Relaxed structures: InN

In InN, every N atom was replaced by C, P or As. Each began in the structure of InN, and the atoms and the lattice relaxed within its symmetry.

InC (Fm-3m), relaxed in r2SCAN (VASP):
{"group": "Fm-3m", "cell": {"a": 4.796}, "sites": [["C", "4a", 0, 0, 0], ["In", "4b", 0, 0, 0.5]]}

InAs (Fm-3m), relaxed in WC (Quantum ESPRESSO):
{"group": "Fm-3m", "cell": {"a": 5.659}, "sites": [["As", "4a", 0, 0, 0], ["In", "4b", 0, 0, 0.5]]}

InC (Fm-3m), held on the lattice of InN, relaxed in r2SCAN (VASP):
{"group": "Fm-3m", "cell": {"a": 4.662}, "sites": [["C", "4a", 0, 0, 0], ["In", "4b", 0, 0, 0.5]]}
